Relaxed structures: Ca2VMnO7

One point defect at a time was put into Ca2VMnO7: O vacancy (site 1 of 5); O vacancy (site 2 of 5); O vacancy (site 5 of 5). The perfect cell has 33 atoms. Its lattice was held, and the atoms relaxed.

Ca2VMnO7 (Cm), spin-polarized, relaxed in HSE06:
{"group": "Cm", "cell": {"a": 7.185, "b": 9.309, "c": 4.907, "beta": 102.07}, "sites": [["Ca", "4b", 0.4959, 0.3066, 0.9971], ["Mn", "2a", 0.2689, 0, 0.5887], ["O", "2a", 0.1175, 0, 0.2851], ["O", "2a", 0.3776, 0.5, 0.7065], ["O", "2a", 0.4909, 0, 0.4994], ["O", "4b", 0.2325, 0.352, 0.2183], ["O", "4b", 0.2596, 0.1479, 0.772], ["V", "2a", 0.2134, 0.5, 0.4075]]}

Ca2VMnO7 (Cm), spin-polarized, relaxed in PBEsol:
{"group": "Cm", "cell": {"a": 7.113, "b": 9.261, "c": 4.899, "beta": 101.81}, "sites": [["Ca", "4b", 0.4955, 0.3062, 0.9972], ["Mn", "2a", 0.2656, 0, 0.5887], ["O", "2a", 0.1149, 0, 0.2804], ["O", "2a", 0.3831, 0.5, 0.7097], ["O", "2a", 0.4907, 0, 0.5015], ["O", "4b", 0.2339, 0.3495, 0.2166], ["O", "4b", 0.2578, 0.1502, 0.773], ["V", "2a", 0.2156, 0.5, 0.408]]}

Ca2VMnO7 (Cm), spin-polarized, relaxed in r2SCAN:
{"group": "Cm", "cell": {"a": 7.176, "b": 9.27, "c": 4.903, "beta": 101.82}, "sites": [["Ca", "4b", 0.4957, 0.3052, 0.9969], ["Mn", "2a", 0.2665, 0, 0.5873], ["O", "2a", 0.116, 0, 0.2809], ["O", "2a", 0.3809, 0.5, 0.7095], ["O", "2a", 0.4911, 0, 0.5018], ["O", "4b", 0.2345, 0.3502, 0.2183], ["O", "4b", 0.257, 0.1498, 0.7715], ["V", "2a", 0.2152, 0.5, 0.4092]]}

Ca2VMnO7 (Cm), spin-polarized, relaxed in r2SCAN+rVV10:
{"group": "Cm", "cell": {"a": 7.159, "b": 9.2, "c": 4.882, "beta": 101.58}, "sites": [["Ca", "4b", 0.4957, 0.3036, 0.9968], ["Mn", "2a", 0.2649, 0, 0.5857], ["O", "2a", 0.1161, 0, 0.2779], ["O", "2a", 0.3819, 0.5, 0.7116], ["O", "2a", 0.4913, 0, 0.5032], ["O", "4b", 0.2361, 0.3491, 0.22], ["O", "4b", 0.2551, 0.1512, 0.7694], ["V", "2a", 0.2163, 0.5, 0.4113]]}

A neutral O vacancy (site 1 of 5) in Ca2VMnO7 (Cm), 33-atom cell, spin-polarized, relaxed in HSE06:
32
Lattice="6.1938 0 4.7535 4.5837 4.6546 -4.8325 -4.5837 4.6546 4.8325" pbc="T T T"
O 5.406 4.655 -3.498
V 6.276 4.655 -2.042
O 3.09 4.655 -1.47
O 5.82 3.304 -1.161
O 5.82 6.005 -1.161
Ca 3.58 2.892 -0.045
Ca 3.58 6.417 -0.045
Ca 0.086 1.958 0.276
Ca 0.086 7.351 0.276
O 8.721 3.284 0.988
O 8.721 6.025 0.988
O 1.605 3.257 1.134
O 1.605 6.052 1.134
O 4.237 4.655 1.395
Mn 8.438 4.655 1.877
Mn 1.251 4.655 2.023
O -0.844 4.655 2.161
O 6.784 4.655 2.358
V 5.089 4.655 2.828
V -2.369 4.655 2.885
O 2.031 4.655 3.521
O -2.585 3.273 3.821
O 4.799 3.271 3.751
O -2.585 6.036 3.821
O 4.799 6.038 3.751
Ca 2.613 2.835 4.732
Ca 2.613 6.474 4.732
O 0.464 3.195 5.703
O 0.464 6.114 5.703
Mn 0.462 4.655 6.5
O 2.507 4.655 6.454
O -1.121 4.655 7.414

A neutral O vacancy (site 1 of 5) in Ca2VMnO7 (Cm), 33-atom cell, spin-polarized, relaxed in PBEsol:
32
Lattice="6.1385 0 4.7594 4.5305 4.6305 -4.8224 -4.5305 4.6305 4.8224" pbc="T T T"
O 5.334 4.631 -3.51
V 6.195 4.631 -2.033
O 3.084 4.631 -1.45
O 5.736 3.264 -1.145
O 5.736 5.997 -1.145
Ca 3.556 2.871 -0.05
Ca 3.556 6.39 -0.05
Ca 0.076 1.943 0.245
Ca 0.076 7.318 0.245
O 8.629 3.25 0.999
O 8.629 6.011 0.999
O 1.59 3.223 1.128
O 1.59 6.038 1.128
O 4.17 4.631 1.371
Mn 8.355 4.631 1.898
Mn 1.261 4.631 2.01
O -0.768 4.631 2.152
O 6.709 4.631 2.417
V 5.002 4.631 2.84
V -2.319 4.631 2.865
O 2.028 4.631 3.518
O -2.545 3.236 3.812
O 4.72 3.226 3.766
O -2.545 6.025 3.812
O 4.72 6.036 3.766
Ca 2.594 2.819 4.739
Ca 2.594 6.442 4.739
O 0.478 3.17 5.725
O 0.478 6.091 5.725
O 2.508 4.631 6.418
Mn 0.487 4.631 6.532
O -1.084 4.631 7.428

A neutral O vacancy (site 1 of 5) in Ca2VMnO7 (Cm), 33-atom cell, spin-polarized, relaxed in r2SCAN:
32
Lattice="6.196 0 4.767 4.5672 4.635 -4.8226 -4.5672 4.635 4.8226" pbc="T T T"
O 5.382 4.635 -3.51
V 6.246 4.635 -2.036
O 3.103 4.635 -1.454
O 5.778 3.273 -1.151
O 5.778 5.997 -1.151
Ca 3.584 2.872 -0.039
Ca 3.584 6.399 -0.039
Ca 0.082 1.962 0.266
Ca 0.082 7.308 0.266
O 8.713 3.255 1.01
O 8.713 6.015 1.01
O 1.62 3.235 1.146
O 1.62 6.035 1.146
O 4.24 4.635 1.373
Mn 8.432 4.635 1.907
Mn 1.237 4.635 2.035
O -0.807 4.635 2.129
O 6.778 4.635 2.404
V 5.067 4.635 2.837
V -2.351 4.635 2.863
O 2.067 4.635 3.521
O -2.57 3.244 3.808
O 4.777 3.235 3.762
O -2.57 6.026 3.808
O 4.777 6.035 3.762
Ca 2.618 2.813 4.735
Ca 2.618 6.457 4.735
O 0.483 3.177 5.727
O 0.483 6.093 5.727
O 2.522 4.635 6.442
Mn 0.496 4.635 6.544
O -1.104 4.635 7.429

A neutral O vacancy (site 1 of 5) in Ca2VMnO7 (Cm), 33-atom cell, spin-polarized, relaxed in r2SCAN+rVV10:
32
Lattice="6.1928 0 4.7649 4.546 4.6001 -4.796 -4.546 4.6001 4.796" pbc="T T T"
O 5.364 4.6 -3.502
V 6.214 4.6 -2.021
O 3.086 4.6 -1.431
O 5.74 3.239 -1.14
O 5.74 5.962 -1.14
Ca 3.577 2.839 -0.033
Ca 3.577 6.361 -0.033
Ca 0.082 1.96 0.258
Ca 0.082 7.241 0.258
O 8.704 3.221 1.031
O 8.704 5.98 1.031
O 1.63 3.198 1.161
O 1.63 6.002 1.161
O 4.229 4.6 1.364
Mn 8.421 4.6 1.925
Mn 1.245 4.6 2.044
O -0.79 4.6 2.086
O 6.763 4.6 2.405
V -2.332 4.6 2.831
V 5.05 4.6 2.829
O 2.087 4.6 3.522
O -2.551 3.211 3.776
O 4.765 3.198 3.751
O -2.551 5.99 3.776
O 4.765 6.002 3.751
Ca 2.623 2.778 4.728
Ca 2.623 6.423 4.728
O 0.499 3.145 5.732
O 0.499 6.055 5.732
O 2.536 4.6 6.419
Mn 0.514 4.6 6.549
O -1.092 4.6 7.423

A neutral O vacancy (site 2 of 5) in Ca2VMnO7 (Cm), 33-atom cell, spin-polarized, relaxed in HSE06:
32
Lattice="6.1938 0 4.7535 4.5837 4.6546 -4.8325 -4.5837 4.6546 4.8325" pbc="T T T"
O 5.331 4.655 -3.513
V 5.214 4.655 -1.844
O 3.491 4.655 -1.418
O 5.779 3.254 -1.132
O 5.779 6.055 -1.132
Ca 3.613 2.802 0.113
Ca 3.613 6.507 0.113
O 1.501 3.285 1.047
O 1.501 6.025 1.047
O 8.711 3.216 1.052
O 8.711 6.093 1.052
O 4.226 4.655 1.379
Mn 8.427 4.655 1.841
Mn 1.214 4.655 1.929
O -0.507 4.655 2.228
O 6.753 4.655 2.55
V -2.138 4.655 2.842
V 5.056 4.655 2.846
O 1.963 4.655 3.39
O 4.691 3.271 3.737
O 4.691 6.038 3.737
O -2.405 3.29 3.769
O -2.405 6.02 3.769
Ca 6.204 1.808 4.737
Ca 2.636 2.811 4.747
Ca 2.636 6.498 4.747
Ca 6.204 7.501 4.737
O 0.567 3.199 5.862
O 0.567 6.111 5.862
O 2.991 4.655 6.252
Mn 0.788 4.655 6.669
O 0.916 4.655 8.341

A neutral O vacancy (site 2 of 5) in Ca2VMnO7 (Cm), 33-atom cell, spin-polarized, relaxed in PBEsol:
32
Lattice="6.1385 0 4.7594 4.5305 4.6305 -4.8224 -4.5305 4.6305 4.8224" pbc="T T T"
O 5.276 4.631 -3.528
V 5.146 4.631 -1.841
O 3.419 4.631 -1.409
O 5.703 3.213 -1.116
O 5.703 6.048 -1.116
Ca 0.024 1.798 -0.019
Ca 0.024 7.463 -0.019
Ca 3.581 2.782 0.099
Ca 3.581 6.479 0.099
O 1.501 3.246 1.046
O 1.501 6.015 1.046
O 8.643 3.192 1.06
O 8.643 6.069 1.06
O 4.145 4.631 1.367
Mn 1.24 4.631 1.936
Mn 8.339 4.631 1.853
O -0.475 4.631 2.255
O 6.693 4.631 2.543
V -2.119 4.631 2.838
V 4.982 4.631 2.85
O 1.986 4.631 3.415
O -2.393 3.244 3.765
O 4.64 3.231 3.75
O -2.393 6.017 3.765
O 4.64 6.03 3.75
Ca 2.614 2.792 4.758
Ca 2.614 6.469 4.758
O 0.573 3.168 5.866
O 0.573 6.093 5.866
O 2.944 4.631 6.239
Mn 0.809 4.631 6.665
O 0.93 4.631 8.342

A neutral O vacancy (site 2 of 5) in Ca2VMnO7 (Cm), 33-atom cell, spin-polarized, relaxed in r2SCAN:
32
Lattice="6.196 0 4.767 4.5672 4.635 -4.8226 -4.5672 4.635 4.8226" pbc="T T T"
O 5.344 4.635 -3.524
V 5.208 4.635 -1.845
O 3.472 4.635 -1.417
O 5.761 3.221 -1.12
O 5.761 6.049 -1.12
Ca 0.016 1.812 -0.015
Ca 0.016 7.458 -0.015
Ca 3.61 2.774 0.107
Ca 3.61 6.496 0.107
O 8.731 3.191 1.092
O 1.518 3.253 1.052
O 1.518 6.017 1.052
O 8.731 6.079 1.092
O 4.164 4.635 1.371
Mn 1.242 4.635 1.941
Mn 8.429 4.635 1.89
O -0.49 4.635 2.22
O 6.723 4.635 2.495
V -2.133 4.635 2.828
V 5.024 4.635 2.838
O 1.974 4.635 3.425
O 4.681 3.241 3.746
O 4.681 6.029 3.746
O -2.41 3.256 3.758
O -2.41 6.014 3.758
Ca 2.648 2.784 4.77
Ca 2.648 6.486 4.77
O 0.587 3.168 5.881
O 0.587 6.103 5.881
O 2.983 4.635 6.248
Mn 0.808 4.635 6.684
O 0.928 4.635 8.362

A neutral O vacancy (site 2 of 5) in Ca2VMnO7 (Cm), 33-atom cell, spin-polarized, relaxed in r2SCAN+rVV10:
32
Lattice="6.1928 0 4.7649 4.546 4.6001 -4.796 -4.546 4.6001 4.796" pbc="T T T"
O 5.345 4.6 -3.516
V 5.202 4.6 -1.84
O 3.466 4.6 -1.405
O 5.75 3.186 -1.114
O 5.75 6.014 -1.114
Ca 0.018 1.812 -0.015
Ca 0.018 7.388 -0.015
Ca 3.604 2.741 0.105
Ca 3.604 6.46 0.105
O 1.527 3.218 1.057
O 8.732 3.154 1.128
O 1.527 5.983 1.057
O 8.732 6.046 1.128
O 4.132 4.6 1.367
Mn 1.257 4.6 1.945
Mn 8.421 4.6 1.919
O -0.481 4.6 2.194
O 6.698 4.6 2.468
V -2.123 4.6 2.8
V 5.003 4.6 2.827
O 1.966 4.6 3.439
O -2.403 3.222 3.729
O 4.669 3.209 3.738
O -2.403 5.978 3.729
O 4.669 5.992 3.738
Ca 2.655 2.751 4.772
Ca 2.655 6.45 4.772
O 0.6 3.13 5.88
O 0.6 6.07 5.88
O 2.984 4.6 6.227
Mn 0.811 4.6 6.679
O 0.926 4.6 8.356

A neutral O vacancy (site 5 of 5) in Ca2VMnO7 (Cm), 33-atom cell, spin-polarized, relaxed in HSE06:
32
Lattice="6.1938 0 4.7535 4.5837 4.6546 -4.8325 -4.5837 4.6546 4.8325" pbc="T T T"
O 5.306 4.638 -3.394
V 6.304 4.726 -2.055
O 3.069 4.683 -1.414
O 5.835 6.071 -1.16
O 6.012 3.366 -1.086
Ca 3.453 2.957 -0.046
Ca 3.649 6.471 -0.034
Ca 0.128 7.436 0.143
Ca -0.002 1.789 0.154
O 8.592 5.983 1.023
O 8.777 3.212 1.06
O 1.474 3.284 1.079
O 1.659 6.098 1.108
O 5.163 7.687 1.195
O 4.249 4.585 1.363
Mn 8.452 4.596 1.899
Mn 1.186 4.708 1.954
O -0.924 4.827 2.026
O 3.393 0.268 2.17
O 6.801 4.392 2.394
V 5.119 4.55 2.795
V -2.392 4.747 2.813
O 1.754 4.718 3.564
O 4.688 3.191 3.692
O -2.449 3.307 3.675
O 4.863 5.937 3.715
O -2.505 6.06 3.859
Ca 2.83 6.471 4.574
Ca 2.567 2.904 4.76
O 2.47 4.872 6.314
Mn 0.592 4.47 6.882
O 1.04 4.546 8.478

A neutral O vacancy (site 5 of 5) in Ca2VMnO7 (Cm), 33-atom cell, spin-polarized, relaxed in PBEsol:
32
Lattice="6.1385 0 4.7594 4.5305 4.6305 -4.8224 -4.5305 4.6305 4.8224" pbc="T T T"
O 5.197 4.612 -3.391
V 6.19 4.677 -2.024
O 3.047 4.669 -1.388
O 5.754 6.053 -1.133
O 5.856 3.314 -1.035
Ca 3.476 2.942 -0.059
Ca 3.614 6.448 -0.023
Ca 0.018 1.798 0.137
Ca 0.124 7.394 0.122
O 8.533 5.978 1.015
O 8.691 3.181 1.053
O 1.484 3.266 1.073
O 1.643 6.096 1.134
O 5.13 7.624 1.22
O 4.182 4.586 1.351
Mn 8.4 4.583 1.902
Mn 1.189 4.684 1.955
O -0.868 4.779 1.999
O 6.746 4.403 2.392
V 5.061 4.54 2.796
V -2.355 4.715 2.802
O 1.725 4.684 3.578
O 4.641 3.152 3.687
O -2.416 3.261 3.678
O 4.804 5.934 3.736
O -2.448 6.045 3.858
Ca 2.789 6.435 4.581
Ca 2.56 2.89 4.763
O 2.457 4.844 6.29
Mn 0.592 4.452 6.869
O -1.189 4.828 7.029
O 1.072 4.549 8.464

A neutral O vacancy (site 5 of 5) in Ca2VMnO7 (Cm), 33-atom cell, spin-polarized, relaxed in r2SCAN:
32
Lattice="6.196 0 4.767 4.5672 4.635 -4.8226 -4.5672 4.635 4.8226" pbc="T T T"
O 5.265 4.618 -3.392
V 6.253 4.691 -2.027
O 3.066 4.676 -1.392
O 5.797 6.061 -1.14
O 5.918 3.331 -1.037
Ca 3.501 2.94 -0.048
Ca 3.645 6.464 -0.015
Ca 0.01 1.808 0.15
Ca 0.13 7.393 0.13
O 8.598 5.972 1.029
O 8.785 3.178 1.074
O 1.508 3.275 1.083
O 1.672 6.099 1.149
O 5.175 7.637 1.235
O 4.238 4.593 1.356
Mn 8.464 4.577 1.916
Mn 1.166 4.691 1.966
O -0.897 4.787 1.982
O 3.375 0.215 2.21
O 6.804 4.362 2.393
V 5.115 4.532 2.795
V -2.382 4.727 2.792
O 1.756 4.692 3.579
O 4.677 3.149 3.68
O -2.444 3.274 3.661
O 4.867 5.92 3.739
O -2.475 6.046 3.85
Ca 2.831 6.457 4.569
Ca 2.581 2.885 4.766
O 2.477 4.862 6.304
Mn 0.609 4.467 6.881
O 1.073 4.549 8.483

A neutral O vacancy (site 5 of 5) in Ca2VMnO7 (Cm), 33-atom cell, spin-polarized, relaxed in r2SCAN+rVV10:
32
Lattice="6.1928 0 4.7649 4.546 4.6001 -4.796 -4.546 4.6001 4.796" pbc="T T T"
O 5.227 4.589 -3.374
V 6.229 4.672 -2.022
O 3.052 4.623 -1.359
O 5.765 6.036 -1.132
O 5.918 3.317 -1.024
Ca 3.494 2.89 -0.012
Ca 3.638 6.423 -0.01
Ca -0.001 1.812 0.148
Ca 0.144 7.331 0.12
O 1.508 3.247 1.101
O 8.571 5.919 1.058
O 1.689 6.075 1.176
O 5.159 7.575 1.262
O 4.246 4.561 1.35
Mn 8.465 4.52 1.94
O -0.888 4.76 1.944
Mn 1.161 4.665 1.978
O 3.368 0.261 2.171
O 6.805 4.264 2.401
V 5.119 4.484 2.788
V -2.369 4.696 2.764
O -2.432 3.239 3.624
O 1.739 4.663 3.595
O 4.65 3.113 3.673
O 4.89 5.875 3.728
O -2.469 6.005 3.83
Ca 2.856 6.415 4.547
Ca 2.579 2.858 4.769
O 4.248 7.725 5.894
O 2.485 4.833 6.284
Mn 0.619 4.452 6.854
O 1.063 4.524 8.46
